Relaxed structures from a DFT study of Li on Si's site in SiO2 (P3221)

They can include metastable forms and reference structures, such as a clean host or a free molecule. Learned potentials proposed many of the starting structures, and made any amorphous part.

A periodic cell (1 Li, 48 O and 23 Si atoms, atomic moments summing to 0.8 μB), relaxed in HSE06:
72
Lattice="-4.9196 -8.521 0 -9.8392 0 0 0 0 -10.8317" pbc="T T T"
Si -6.123 -1.974 -10.774
Si -8.762 -6.501 -10.658
Si -10.959 -2.009 -10.724
O -4.911 -6.246 -10.15
O -12.152 -5.691 -10.066
O -4.762 -1.694 -9.971
O -9.993 -7.029 -9.768
O -7.212 -2.66 -9.795
O -2.283 -2.615 -9.792
O -9.672 -1.646 -9.764
O -7.496 -6.353 -9.688
Si -11.34 -6.576 -8.961
Si -6.05 -6.286 -9.044
Si -3.567 -2.093 -8.975
Si -8.533 -2.473 -8.932
O -9.206 -3.847 -8.459
O -12.321 -7.723 -8.431
O -3.101 -0.778 -8.177
O -5.909 -7.637 -8.131
O -5.92 -5.024 -8.063
O -4.011 -3.235 -7.951
O -10.898 -5.655 -7.711
Li -13.842 -8.373 -7.619
O -8.173 -1.672 -7.494
Si -7.017 -8.463 -7.258
Si -9.943 -4.499 -7.173
O -6.772 -1.581 -7.166
Si -4.862 -4.288 -7.091
O -7.968 -7.55 -6.358
O -3.867 -5.332 -6.413
O -1.098 -0.847 -6.372
O -10.799 -3.425 -6.342
O -8.808 -5.071 -6.193
O -12.993 -7.85 -6.107
O -5.693 -3.563 -5.931
Si -6.387 -2.149 -5.63
Si -13.205 -6.439 -5.36
Si -8.288 -6.332 -5.36
Si -1.285 -2.154 -5.43
O -2.819 -2.181 -4.979
O -7.699 -2.314 -4.752
O -5.261 -1.318 -4.787
O -11.841 -5.922 -4.664
O -6.919 -5.925 -4.642
O -9.377 -6.79 -4.267
O -4.457 -6.666 -4.173
O -10.196 -2.039 -4.127
Si -3.999 -1.912 -3.925
Si -10.787 -6.441 -3.565
Si -5.902 -6.437 -3.507
Si -8.709 -2.179 -3.519
O -4.388 -3.334 -3.274
O -11.289 -7.765 -2.801
O -6.462 -7.792 -2.842
O -3.5 -0.97 -2.713
O -8.624 -3.538 -2.647
O -8.383 -0.908 -2.594
O -10.627 -5.242 -2.505
O -5.863 -5.31 -2.363
Si -4.961 -4.045 -1.954
Si -7.48 -8.518 -1.827
Si -12.37 -8.391 -1.788
Si -9.696 -4.247 -1.663
O -13.267 -7.213 -1.163
O -8.461 -7.502 -1.055
O -5.864 -3.004 -1.141
O -3.761 -4.587 -1.025
O -10.577 -3.078 -1.013
O -1.676 -0.717 -0.677
O -6.704 -0.617 -0.57
O -8.983 -5.04 -0.47
Si -3.581 -5.949 -0.175

A periodic cell (1 Li, 48 O and 23 Si atoms, charge -1), relaxed in HSE06:
72
Lattice="-4.9196 -8.521 0 -9.8392 0 0 0 0 -10.8317" pbc="T T T"
Si -6.117 -2.163 -10.759
Si -13.406 -6.34 -10.729
Si -8.708 -6.346 -10.741
O -4.697 -1.857 -10.064
O -9.571 -1.689 -10.054
O -7.348 -5.961 -9.994
O -4.873 -6.582 -9.865
O -2.18 -2.568 -9.815
O -12.16 -6.456 -9.71
O -7.217 -2.589 -9.686
O -9.701 -6.996 -9.631
Si -6.173 -6.374 -8.976
Si -3.554 -2.306 -9.027
Si -8.639 -2.41 -8.899
Si -11.001 -6.869 -8.66
O -9.293 -3.908 -8.636
O -6.516 -7.801 -8.323
O -3.931 -3.697 -8.301
O -11.195 -8.423 -7.943
O -6.031 -5.213 -7.867
O -3.416 -1.125 -7.931
O -10.792 -5.734 -7.563
O -8.587 -1.679 -7.531
Si -7.431 -8.518 -7.222
Si -9.952 -4.384 -7.244
Si -5.033 -4.137 -7.194
Li -8.25 -0.01 -7.21
O -13.512 -6.854 -6.916
O -5.869 -2.787 -6.867
O -10.949 -3.303 -6.576
O -8.332 -7.392 -6.507
O -6.299 -0.101 -6.487
O -8.852 -4.823 -6.135
O -1.592 -0.716 -6.126
O -4.374 -4.623 -5.807
Si -6.072 -1.651 -5.77
Si -3.725 -6.123 -5.547
Si -1.244 -2.14 -5.468
Si -8.475 -6.214 -5.409
O -12.141 -5.947 -4.762
O -4.764 -1.524 -4.811
O -7.224 -2.062 -4.713
O -7.104 -5.952 -4.614
O -9.776 -1.927 -4.592
O -4.656 -6.841 -4.389
O -9.617 -6.667 -4.374
O -2.411 -2.551 -4.439
Si -11.04 -6.361 -3.686
Si -8.483 -2.177 -3.71
Si -3.776 -2.174 -3.696
Si -6.011 -6.563 -3.593
O -6.609 -7.918 -2.963
O -4.297 -3.517 -2.976
O -11.418 -7.694 -2.85
O -8.678 -3.579 -2.887
O -10.846 -5.112 -2.683
O -8.349 -1.021 -2.601
O -3.558 -1.11 -2.496
O -5.757 -5.564 -2.35
Si -9.827 -4.169 -1.877
Si -7.405 0.001 -1.803
Si -2.624 -0.001 -1.8
Si -4.897 -4.351 -1.737
O -10.686 -2.957 -1.26
O -8.478 -7.414 -1.102
O -13.264 -7.496 -1.006
O -5.918 -3.403 -0.939
O -6.501 -0.829 -0.757
O -3.749 -4.939 -0.726
O -9.233 -5.009 -0.64
O -1.688 -0.604 -0.637
Si -10.931 -1.962 -0.012

A periodic cell (1 Li, 48 O and 23 Si atoms, charge -3), relaxed in HSE06:
72
Lattice="-4.9196 -8.521 0 -9.8392 0 0 0 0 -10.8317" pbc="T T T"
Si -8.493 -6.271 -10.779
Si -13.373 -6.237 -10.804
Si -6.162 -2.011 -10.722
O -11.903 -5.984 -10.235
O -9.529 -1.87 -10.21
O -7.052 -5.965 -10.126
O -4.677 -1.763 -10.137
O -2.213 -2.54 -9.761
O -9.491 -6.783 -9.659
O -4.598 -6.583 -9.66
O -7.162 -2.552 -9.605
Si -11.024 -6.762 -9.049
Si -3.615 -2.238 -9.028
Si -6.009 -6.381 -8.939
Si -8.635 -2.346 -8.896
O -11.55 -8.171 -8.724
O -9.175 -3.884 -8.585
O -6.511 -7.783 -8.335
O -4.098 -3.576 -8.292
O -3.417 -1.075 -7.945
O -10.931 -5.649 -7.835
O -6.032 -5.214 -7.826
O -8.802 -1.478 -7.638
Si -10.021 -4.434 -7.329
Li -7.74 -0.001 -7.22
Si -2.477 0.001 -7.222
Si -5.1 -4.088 -7.113
O -13.723 -7.043 -6.806
O -10.953 -3.307 -6.617
O -6.012 -2.874 -6.607
O -8.334 -7.443 -6.497
O -9.018 -4.945 -6.151
O -1.594 -0.739 -6.108
O -4.253 -4.638 -5.859
O -6.631 -0.351 -5.715
Si -3.715 -6.176 -5.547
Si -10.931 -2.141 -5.504
Si -8.534 -6.283 -5.413
Si -6.104 -1.76 -5.394
O -12.08 -5.974 -4.84
O -9.519 -1.94 -4.785
O -4.571 -1.737 -4.785
O -7.134 -5.981 -4.676
O -9.595 -6.76 -4.304
O -2.132 -2.554 -4.314
O -4.609 -6.652 -4.234
O -6.984 -2.535 -4.207
Si -11.08 -6.511 -3.722
Si -3.574 -2.247 -3.663
Si -6.041 -6.45 -3.586
Si -8.455 -2.282 -3.639
O -11.547 -7.813 -2.902
O -6.513 -7.844 -2.929
O -8.943 -3.644 -2.916
O -4.129 -3.556 -2.909
O -10.914 -5.351 -2.587
O -8.496 -1.097 -2.528
O -3.434 -1.108 -2.511
O -5.986 -5.347 -2.408
Si -9.956 -4.299 -1.851
Si -7.441 -8.52 -1.805
Si -5.035 -4.22 -1.762
Si -7.563 0.001 -1.806
O -10.907 -3.172 -1.203
O -13.413 -7.42 -1.085
O -8.352 -7.409 -1.099
O -5.993 -3.166 -1.03
O -9.052 -4.965 -0.703
O -4.023 -4.875 -0.695
O -6.632 -0.709 -0.708
O -1.597 -0.677 -0.679
Si -10.963 -2.072 -0.023

A periodic cell (1 Li, 48 O and 23 Si atoms, charge -2, atomic moments summing to 0.8 μB), relaxed in HSE06:
72
Lattice="-4.9196 -8.521 0 -9.8392 0 0 0 0 -10.8317" pbc="T T T"
Si -8.491 -6.27 -10.8
Si -13.399 -6.246 -10.812
Si -6.103 -2 -10.799
O -11.92 -5.989 -10.259
O -9.553 -1.837 -10.204
O -4.65 -1.748 -10.16
O -7.054 -5.98 -10.133
O -9.491 -6.779 -9.674
O -7.122 -2.546 -9.675
O -2.201 -2.542 -9.734
O -4.6 -6.612 -9.648
Si -11.02 -6.728 -9.081
Si -8.582 -2.385 -9.04
Si -3.619 -2.236 -9.022
Si -6.02 -6.405 -8.945
O -11.556 -8.137 -8.719
O -9.085 -3.787 -8.428
O -6.508 -7.809 -8.325
O -4.127 -3.573 -8.305
O -10.922 -5.595 -7.88
O -3.437 -1.079 -7.932
O -6.042 -5.238 -7.831
O -8.722 -1.335 -7.784
Si -10.032 -4.428 -7.267
Si -2.498 -0.001 -7.211
Li -12.48 -8.372 -7.143
Si -5.119 -4.102 -7.125
O -13.688 -7.056 -6.783
O -10.944 -3.257 -6.62
O -6.053 -2.902 -6.606
O -8.354 -7.441 -6.494
O -9.055 -4.957 -6.096
O -1.595 -0.73 -6.099
O -4.261 -4.647 -5.878
O -6.621 -0.402 -5.698
Si -3.713 -6.17 -5.526
Si -10.947 -2.124 -5.465
Si -8.538 -6.301 -5.385
Si -6.083 -1.809 -5.369
O -12.068 -5.967 -4.834
O -9.482 -1.946 -4.841
O -4.544 -1.779 -4.795
O -7.127 -5.991 -4.68
O -9.592 -6.782 -4.275
O -2.107 -2.557 -4.268
O -4.607 -6.669 -4.228
O -6.976 -2.552 -4.18
Si -11.076 -6.502 -3.702
Si -6.046 -6.48 -3.587
Si -8.46 -2.294 -3.643
Si -3.569 -2.274 -3.644
O -6.533 -7.885 -2.955
O -11.571 -7.811 -2.916
O -8.964 -3.646 -2.919
O -4.12 -3.605 -2.935
O -10.92 -5.355 -2.554
O -8.509 -1.102 -2.542
O -3.464 -1.139 -2.485
O -5.995 -5.386 -2.4
Si -12.5 -8.518 -1.823
Si -9.963 -4.293 -1.839
Si -5.035 -4.252 -1.785
Si -2.551 -0.002 -1.817
O -10.906 -3.154 -1.193
O -13.434 -7.436 -1.084
O -8.375 -7.387 -1.139
O -5.977 -3.158 -1.088
O -9.054 -4.931 -0.67
O -4.043 -4.879 -0.689
O -6.63 -0.697 -0.729
O -1.634 -0.654 -0.661
Si -11.005 -2.052 -0.03

A periodic cell (1 Li, 48 O and 23 Si atoms, charge -2, atomic moments summing to 0.8 μB), relaxed in HSE06:
72
Lattice="-4.9196 -8.521 0 -9.8392 0 0 0 0 -10.8317" pbc="T T T"
Si -13.411 -6.271 -10.791
Si -8.499 -6.263 -10.786
Si -6.135 -2.019 -10.752
O -9.516 -1.902 -10.253
O -11.951 -6.153 -10.133
O -7.061 -5.963 -10.13
O -4.669 -1.756 -10.135
O -2.197 -2.536 -9.763
O -4.626 -6.657 -9.655
O -9.493 -6.783 -9.643
O -7.142 -2.551 -9.635
Si -3.604 -2.25 -9.035
Si -10.965 -6.723 -8.95
Si -6.038 -6.412 -8.946
Si -8.627 -2.383 -8.948
O -9.158 -3.903 -8.568
O -11.425 -8.178 -8.459
O -6.554 -7.808 -8.349
O -4.08 -3.611 -8.33
O -3.445 -1.104 -7.924
O -10.916 -5.621 -7.766
O -6.018 -5.251 -7.829
O -8.804 -1.495 -7.699
Si -9.991 -4.394 -7.281
Si -7.442 -8.519 -7.221
Si -5.075 -4.121 -7.152
Li -7.937 -0.004 -7.212
O -13.723 -7.016 -6.765
O -5.998 -2.892 -6.675
O -10.931 -3.263 -6.605
O -8.366 -7.415 -6.516
O -9 -4.911 -6.105
O -1.629 -0.706 -6.097
O -6.508 -0.336 -5.975
O -4.242 -4.615 -5.866
Si -3.712 -6.14 -5.507
Si -10.956 -2.099 -5.492
Si -6.049 -1.783 -5.492
Si -8.527 -6.274 -5.402
O -12.068 -5.977 -4.816
O -9.54 -1.856 -4.79
O -4.571 -1.732 -4.802
O -7.123 -5.988 -4.671
O -9.594 -6.77 -4.306
O -2.14 -2.547 -4.309
O -7.031 -2.37 -4.307
O -4.601 -6.636 -4.209
Si -11.063 -6.508 -3.696
Si -3.583 -2.252 -3.659
Si -8.49 -2.25 -3.651
Si -6.044 -6.462 -3.57
O -8.95 -3.638 -2.956
O -6.529 -7.859 -2.932
O -11.556 -7.849 -2.943
O -4.123 -3.583 -2.929
O -10.889 -5.384 -2.539
O -8.485 -1.118 -2.495
O -3.468 -1.113 -2.507
O -5.986 -5.363 -2.385
Si -9.944 -4.285 -1.856
Si -5.016 -4.239 -1.761
Si -7.554 -0.002 -1.803
Si -2.546 -0.002 -1.805
O -10.919 -3.168 -1.227
O -13.403 -7.41 -1.106
O -8.379 -7.407 -1.098
O -5.961 -3.14 -1.078
O -9.047 -4.941 -0.692
O -4.021 -4.883 -0.66
O -6.631 -0.674 -0.666
O -1.614 -0.67 -0.678
Si -10.966 -2.068 -0.043

A periodic cell (48 O and 24 Si atoms), relaxed in DD-RSH-CAM:
72
Lattice="-4.9196 -8.521 0 -9.8392 0 0 0 0 -10.8317" pbc="T T T"
O -12.029 -6.053 -10.174
O -7.109 -6.053 -10.174
O -9.569 -1.792 -10.174
O -4.649 -1.792 -10.174
O -9.569 -6.73 -9.684
O -4.649 -6.73 -9.684
O -7.109 -2.47 -9.684
O -2.19 -2.469 -9.684
Si -11.005 -6.501 -9.026
Si -6.086 -6.501 -9.026
Si -8.546 -2.24 -9.026
Si -3.626 -2.24 -9.026
O -11.525 -7.86 -8.368
O -6.606 -7.86 -8.368
O -9.065 -3.599 -8.368
O -4.146 -3.599 -8.368
O -10.883 -5.39 -7.879
O -5.963 -5.39 -7.879
O -8.423 -1.13 -7.879
O -3.503 -1.13 -7.879
Si -9.966 -4.26 -7.221
Si -5.047 -4.26 -7.221
Si -7.507 0 -7.221
Si -2.587 0 -7.221
O -13.341 -7.389 -6.564
O -8.421 -7.389 -6.564
O -10.881 -3.129 -6.564
O -5.962 -3.129 -6.564
O -9.068 -4.923 -6.073
O -4.149 -4.923 -6.073
O -6.609 -0.662 -6.073
O -1.689 -0.662 -6.073
Si -8.546 -6.281 -5.416
Si -3.626 -6.281 -5.416
Si -6.086 -2.02 -5.416
Si -1.167 -2.02 -5.416
O -12.029 -6.053 -4.758
O -7.109 -6.053 -4.758
O -9.569 -1.792 -4.758
O -4.649 -1.792 -4.758
O -9.569 -6.73 -4.269
O -4.649 -6.73 -4.269
O -7.109 -2.47 -4.269
O -2.189 -2.469 -4.269
Si -11.005 -6.501 -3.611
Si -6.086 -6.501 -3.611
Si -8.546 -2.24 -3.611
Si -3.626 -2.24 -3.611
O -11.525 -7.86 -2.952
O -6.606 -7.86 -2.952
O -9.065 -3.599 -2.952
O -4.146 -3.599 -2.952
O -10.883 -5.39 -2.463
O -5.963 -5.39 -2.463
O -8.423 -1.13 -2.463
O -3.503 -1.13 -2.463
Si -9.966 -4.26 -1.805
Si -5.047 -4.26 -1.805
Si -7.507 0 -1.805
Si -2.587 0 -1.805
O -13.341 -7.389 -1.148
O -8.421 -7.389 -1.148
O -10.881 -3.129 -1.148
O -5.962 -3.129 -1.148
O -9.068 -4.923 -0.657
O -4.149 -4.923 -0.657
O -6.609 -0.662 -0.657
O -1.689 -0.662 -0.657
Si -8.546 -6.281 0
Si -3.626 -6.281 0
Si -6.086 -2.02 0
Si -1.167 -2.02 0

A periodic cell (1 Li, 48 O and 23 Si atoms, charge +3), relaxed in DD-RSH-CAM:
72
Lattice="-4.9196 -8.521 0 -9.8392 0 0 0 0 -10.8317" pbc="T T T"
Si -8.58 -6.249 -10.777
O -9.681 -2.167 -10.426
O -7.195 -2.901 -10.22
O -12.185 -5.963 -10.142
O -7.242 -5.901 -10.017
Si -8.689 -3.323 -10.012
O -4.832 -1.804 -10.025
O -9.742 -6.691 -9.809
O -4.799 -6.679 -9.831
O -2.321 -2.491 -9.661
Si -11.13 -6.432 -9.075
Si -6.115 -6.447 -8.997
Si -3.732 -2.249 -8.967
O -9.07 -3.908 -8.609
O -11.42 -7.94 -8.432
O -6.65 -7.829 -8.419
O -4.188 -3.562 -8.214
O -3.608 -1.056 -7.873
O -10.986 -5.435 -7.849
O -5.869 -5.439 -7.786
O -12.524 -8.001 -7.553
Si -9.949 -4.328 -7.323
Si -2.541 -0.005 -7.262
Li -10.035 -8.519 -7.203
Si -5.074 -4.247 -7.09
O -7.559 -0.699 -7.025
O -8.488 -7.495 -6.56
O -10.733 -3.133 -6.631
O -6.099 -3.2 -6.445
O -8.977 -4.963 -6.235
O -1.607 -0.696 -6.199
O -6.525 -0.645 -6.058
O -4.108 -4.652 -5.861
Si -8.598 -6.297 -5.471
Si -10.986 -2.045 -5.496
Si -6.211 -2.1 -5.319
O -7.204 -6.117 -4.734
O -9.695 -1.764 -4.632
O -4.811 -1.783 -4.626
O -2.299 -2.524 -4.464
O -9.737 -6.703 -4.431
Si -3.749 -5.195 -4.436
O -12.092 -5.6 -4.227
O -7.264 -2.509 -4.23
O -4.723 -6.359 -4.004
Si -3.632 -2.229 -3.675
Si -10.985 -6.489 -3.479
Si -6.246 -6.417 -3.504
Si -8.659 -2.207 -3.526
O -4.095 -3.878 -3.257
O -11.564 -7.877 -2.984
O -6.614 -7.808 -2.836
O -9.147 -3.55 -2.801
O -3.461 -1.199 -2.474
O -6.267 -5.212 -2.422
O -8.489 -1.092 -2.418
O -10.554 -5.635 -2.187
Si -5.109 -4.258 -1.902
Si -12.462 -8.497 -1.806
Si -7.548 -8.518 -1.764
Si -10.061 -4.223 -1.718
O -5.637 -2.859 -1.434
O -13.358 -7.344 -1.189
O -11.231 -3.282 -1.193
O -8.412 -7.308 -1.115
O -4.188 -4.91 -0.812
O -1.774 -0.7 -0.623
O -6.655 -0.625 -0.637
O -9.048 -4.611 -0.372
Si -3.719 -6.247 -0.068
Si -1.376 -2.125 -0.054
Si -6.083 -2.015 -0.14

A periodic cell (1 Li, 48 O and 23 Si atoms, charge +2, atomic moments summing to 0.9 μB), relaxed in DD-RSH-CAM:
72
Lattice="-4.9196 -8.521 0 -9.8392 0 0 0 0 -10.8317" pbc="T T T"
Si -8.512 -6.244 -10.787
O -9.616 -2.156 -10.423
O -12.172 -5.926 -10.199
O -7.139 -2.92 -10.214
O -7.187 -5.951 -9.99
Si -8.633 -3.32 -10.006
O -4.774 -1.833 -10.033
O -4.777 -6.708 -9.825
O -9.699 -6.638 -9.842
O -2.261 -2.505 -9.667
Si -11.101 -6.381 -9.142
Si -3.67 -2.249 -8.963
Si -6.06 -6.454 -8.938
O -11.303 -7.927 -8.615
O -8.992 -3.894 -8.596
O -6.556 -7.804 -8.255
O -4.081 -3.565 -8.198
O -10.97 -5.339 -7.959
O -3.556 -1.028 -7.927
O -13.607 -8.211 -7.793
O -5.788 -5.393 -7.79
Si -9.925 -4.29 -7.336
O -8.866 -0.725 -7.245
Si -2.569 0 -7.197
Li -10.282 -8.495 -7.102
Si -5.015 -4.195 -7.064
O -8.532 -7.471 -6.574
O -10.692 -3.083 -6.639
O -6.03 -3.175 -6.432
O -9.005 -4.963 -6.231
O -1.735 -0.699 -6.047
O -6.518 -0.605 -6.001
O -4.04 -4.658 -5.855
Si -8.614 -6.296 -5.473
Si -10.97 -2.049 -5.451
Si -6.187 -1.955 -5.37
O -7.213 -6.133 -4.74
O -4.74 -1.861 -4.614
O -9.664 -1.756 -4.618
O -9.719 -6.691 -4.41
Si -3.724 -5.203 -4.427
O -2.235 -2.613 -4.412
O -12.081 -5.647 -4.208
O -7.181 -2.534 -4.231
O -4.722 -6.354 -4.008
Si -3.588 -2.261 -3.669
Si -8.565 -2.201 -3.562
Si -10.954 -6.497 -3.45
Si -6.244 -6.414 -3.518
O -4.056 -3.92 -3.232
O -11.454 -7.865 -2.849
O -6.573 -7.811 -2.838
O -9.075 -3.531 -2.806
O -3.404 -1.222 -2.462
O -6.277 -5.215 -2.426
O -8.439 -1.094 -2.426
O -10.51 -5.604 -2.184
Si -5.106 -4.269 -1.917
Si -12.432 -8.515 -1.773
Si -2.584 -0.01 -1.77
Si -9.988 -4.202 -1.732
O -5.611 -2.868 -1.435
O -13.365 -7.377 -1.179
O -11.152 -3.264 -1.191
O -8.363 -7.313 -1.12
O -4.214 -4.937 -0.811
O -1.734 -0.696 -0.611
O -6.636 -0.649 -0.605
O -8.968 -4.598 -0.379
Si -3.718 -6.264 -0.074
Si -6.035 -2.032 -0.133
Si -1.315 -2.119 -0.049

A periodic cell (1 Li, 48 O and 23 Si atoms, charge +1), relaxed in DD-RSH-CAM:
72
Lattice="-4.9196 -8.521 0 -9.8392 0 0 0 0 -10.8317" pbc="T T T"
Si -6.039 -2.077 -10.827
Si -10.958 -2.025 -10.761
Si -8.842 -6.537 -10.577
O -5.064 -6.438 -10.236
O -4.709 -1.784 -10.009
O -12.394 -5.913 -9.85
O -7.182 -2.601 -9.834
O -2.259 -2.586 -9.798
O -9.656 -1.687 -9.824
O -10.105 -6.977 -9.63
O -7.593 -6.328 -9.612
Si -6.116 -6.28 -9.068
Si -8.492 -2.431 -8.985
Si -3.53 -2.076 -8.985
Si -11.377 -6.454 -8.766
O -9.076 -3.787 -8.413
O -5.791 -4.968 -8.231
O -3.073 -0.744 -8.232
O -5.986 -7.525 -8.04
O -12.518 -7.357 -7.875
O -3.98 -3.126 -7.881
O -10.885 -5.463 -7.652
O -8.143 -1.546 -7.596
Li -14.114 -8.466 -7.386
Si -7.101 -8.4 -7.259
Si -4.862 -4.232 -7.166
Si -9.852 -4.374 -7.146
O -6.799 -1.529 -7.142
O -12.591 -7.545 -6.47
O -8.095 -7.534 -6.391
O -3.881 -5.241 -6.429
O -10.687 -3.26 -6.393
O -1.136 -0.741 -6.388
O -8.819 -5.067 -6.171
O -5.792 -3.616 -6.04
Si -6.401 -2.209 -5.645
Si -13.185 -6.342 -5.451
Si -8.358 -6.346 -5.352
Si -1.251 -2.053 -5.45
O -2.765 -2.13 -4.99
O -7.694 -2.369 -4.762
O -5.242 -1.459 -4.807
O -6.981 -6.036 -4.644
O -11.921 -5.945 -4.594
O -4.513 -6.853 -4.46
O -9.458 -6.748 -4.267
O -10.127 -1.943 -4.194
Si -3.937 -1.889 -3.93
Si -5.864 -6.503 -3.622
Si -10.838 -6.448 -3.525
Si -8.7 -2.229 -3.526
O -4.204 -3.269 -3.177
O -11.343 -7.771 -2.811
O -6.439 -7.728 -2.784
O -3.483 -0.844 -2.806
O -5.628 -5.312 -2.612
O -8.736 -3.572 -2.647
O -8.282 -1.016 -2.588
O -10.679 -5.297 -2.442
Si -4.821 -4.113 -1.975
Si -12.308 -8.497 -1.775
Si -7.483 -8.482 -1.827
Si -9.749 -4.298 -1.631
O -5.785 -3.172 -1.123
O -8.462 -7.541 -0.951
O -13.199 -7.405 -1.034
O -3.749 -4.792 -0.996
O -10.601 -3.132 -0.992
O -1.685 -0.795 -0.776
O -6.537 -0.721 -0.653
O -9.09 -5.114 -0.432
Si -3.675 -6.135 -0.133

A periodic cell (1 Li, 48 O and 23 Si atoms, atomic moments summing to 0.8 μB), relaxed in DD-RSH-CAM:
72
Lattice="-4.9196 -8.521 0 -9.8392 0 0 0 0 -10.8317" pbc="T T T"
Si -10.921 -2.077 -10.753
Si -8.733 -6.523 -10.66
Si -6.124 -1.949 -10.719
O -4.975 -6.323 -10.212
O -12.248 -5.666 -10.044
O -4.724 -1.69 -10.014
O -10.024 -6.93 -9.842
O -2.27 -2.571 -9.821
O -9.642 -1.703 -9.807
O -7.526 -6.333 -9.636
O -7.152 -2.531 -9.641
Si -6.058 -6.345 -9.064
Si -11.376 -6.566 -9.005
Si -3.555 -2.095 -9.015
Si -8.519 -2.412 -8.876
O -12.25 -7.707 -8.46
O -9.138 -3.793 -8.421
O -5.937 -7.703 -8.191
O -3.11 -0.803 -8.203
O -5.833 -5.132 -8.059
O -4.031 -3.244 -8.023
O -10.894 -5.577 -7.821
Li -13.665 -8.282 -7.639
O -8.197 -1.64 -7.413
Si -7.043 -8.481 -7.301
Si -9.949 -4.48 -7.223
Si -4.836 -4.297 -7.146
O -6.837 -1.495 -7.032
O -7.935 -7.509 -6.429
O -3.832 -5.292 -6.41
O -10.788 -3.401 -6.4
O -1.222 -0.874 -6.365
O -8.877 -5.1 -6.224
O -5.702 -3.578 -6.026
O -13.225 -7.853 -5.819
Si -6.33 -2.18 -5.606
Si -8.362 -6.357 -5.424
Si -1.258 -2.18 -5.439
Si -13.303 -6.304 -5.254
O -2.717 -2.339 -4.83
O -5.141 -1.391 -4.843
O -11.907 -5.955 -4.61
O -7.076 -5.94 -4.604
O -7.534 -2.353 -4.616
O -9.483 -6.854 -4.409
O -4.61 -6.489 -4.184
O -10.062 -2.02 -4.237
Si -3.94 -1.933 -3.898
Si -10.79 -6.472 -3.587
Si -6.036 -6.349 -3.484
Si -8.65 -2.151 -3.511
O -4.454 -3.252 -3.164
O -11.283 -7.759 -2.796
O -6.467 -7.709 -2.791
O -3.447 -0.901 -2.787
O -10.519 -5.266 -2.591
O -8.65 -3.46 -2.606
O -8.363 -0.869 -2.607
O -5.972 -5.204 -2.398
Si -5.037 -4.022 -1.895
Si -12.347 -8.388 -1.782
Si -2.51 -0.023 -1.825
Si -9.649 -4.291 -1.683
O -13.2 -7.192 -1.177
O -8.376 -7.611 -0.953
O -3.866 -4.64 -1.015
O -5.915 -3.057 -1.003
O -10.563 -3.228 -0.948
O -1.595 -0.846 -0.803
O -8.87 -5.132 -0.598
O -6.695 -0.655 -0.608
Si -3.623 -5.976 -0.169

A periodic cell (1 Li, 48 O and 23 Si atoms, charge -1), relaxed in DD-RSH-CAM:
72
Lattice="-4.9196 -8.521 0 -9.8392 0 0 0 0 -10.8317" pbc="T T T"
Si -6.131 -2.174 -10.8
Si -13.425 -6.366 -10.728
Si -8.7 -6.395 -10.686
O -4.781 -1.861 -10.011
O -9.65 -1.718 -10.025
O -4.909 -6.502 -9.881
O -7.409 -6.004 -9.854
O -2.26 -2.538 -9.864
O -7.291 -2.622 -9.826
O -12.231 -6.505 -9.662
O -9.771 -6.986 -9.643
Si -8.643 -2.419 -8.952
Si -3.583 -2.243 -9.034
Si -6.154 -6.322 -8.932
Si -11.04 -6.881 -8.652
O -9.286 -3.888 -8.625
O -6.425 -7.712 -8.218
O -3.909 -3.579 -8.224
O -3.352 -1.023 -8.029
O -11.169 -8.391 -7.877
O -5.95 -5.154 -7.868
O -10.804 -5.724 -7.614
O -8.491 -1.66 -7.628
Si -9.933 -4.428 -7.276
Li -13.203 -8.518 -7.205
Si -7.362 -8.514 -7.224
Si -5.011 -4.072 -7.169
O -13.417 -6.842 -6.819
O -5.876 -2.766 -6.832
O -10.876 -3.345 -6.586
O -6.306 -0.098 -6.464
O -8.276 -7.486 -6.419
O -8.843 -4.933 -6.215
O -1.518 -0.797 -6.223
O -4.377 -4.619 -5.815
Si -6.117 -1.638 -5.761
Si -3.734 -6.091 -5.491
Si -11.072 -2.186 -5.513
Si -8.511 -6.269 -5.41
O -7.303 -2.042 -4.762
O -4.835 -1.549 -4.793
O -7.185 -5.963 -4.588
O -12.22 -5.902 -4.617
O -2.474 -2.522 -4.579
O -9.816 -2.011 -4.574
O -4.738 -6.797 -4.418
O -9.705 -6.658 -4.43
Si -8.508 -2.173 -3.708
Si -3.773 -2.147 -3.747
Si -6.053 -6.498 -3.594
Si -11.06 -6.355 -3.645
O -4.201 -3.479 -2.975
O -6.621 -7.804 -2.888
O -11.452 -7.667 -2.812
O -8.677 -3.533 -2.829
O -10.747 -5.164 -2.633
O -8.341 -1.007 -2.632
O -3.524 -1.041 -2.612
O -5.74 -5.462 -2.422
Si -4.834 -4.328 -1.779
Si -9.761 -4.216 -1.831
Si -7.422 -0.008 -1.804
Si -2.609 -0.008 -1.81
O -10.651 -3.077 -1.179
O -13.261 -7.535 -0.97
O -8.426 -7.502 -0.984
O -5.81 -3.367 -0.976
O -3.746 -5.011 -0.787
O -6.52 -0.864 -0.803
O -1.652 -0.727 -0.772
O -9.127 -5.074 -0.643
Si -10.957 -2.022 -0.026
